Crystal record: Ti2CuNiAl10 (Pm)

Ti2CuNiAl10 was derived from TiCuAl5 (R3m; itself made from Al by substitution) by replacing 50% of the Cu by Ni in an ordered pattern.

We optimised the atoms and lattice with plane-wave PBEsol in VASP, keeping the symmetry. For comparison we relaxed it with the machine-learned potential SevenNet-0.

Computing times, on virtual CPUs of a shared Intel Xeon server
Method | k-points | One run
PBEsol (VASP) | 15×9×3 | not given
mBEEF (VASP) | 15×9×3 | not given
r2SCAN (GPAW) | 15×9×3 | 10 min on 8 CPUs
SevenNet-0 | n/a | under 1 s on 1 CPU
One run is the wall time to compute the 14-atom cell from scratch, at fixed geometry with those k-points, plus any analysis of its bands, orbitals and charges, which differs between methods.

The properties listed below are for a state with no moment on Ni. The density of states is a broadened average over interpolated bands, and can be 20% or more from the value at the Fermi level itself. The k-mesh alone changes the proportions of a cell here by 1.5%, so axial ratios and single lattice constants are uncertain by about that much.

Property | PBEsol | SevenNet-0
Formation energy (eV/atom) | −0.073 | −0.108
Volume per atom (Å³) | 15.31 | 15.65
Bulk modulus (GPa) | n/a | 72
Density of states within 0.4 eV of E_F (states/eV per atom) | 0.59 | n/a

It has no band gap in PBEsol.

At 0 K, SevenNet-0 finds it unstable, with imaginary vibration in a supercell of 56 atoms (down to 58i cm⁻¹).

The crystal is monoclinic (Pm). Its primitive cell in POSCAR format:
Ti2CuNiAl10
1.0
-1.3947 -2.4156 0
-4.238 2.4468 -0.0088
1.3881 -0.8014 -15.6978
Al Ti Ni Cu
10 2 1 1
Direct
0 0.003 0.9852
0.5 0.4941 0.9817
0 0.7097 0.1324
0.5 0.2113 0.1333
0.5 0.927 0.2817
0 0.4277 0.2823
0 0.1432 0.4317
0.5 0.6441 0.4321
0 0.8558 0.5829
0.5 0.3559 0.5815
0.5 0.0771 0.7269
0 0.5659 0.7267
0 0.2906 0.8597
0.5 0.7946 0.8618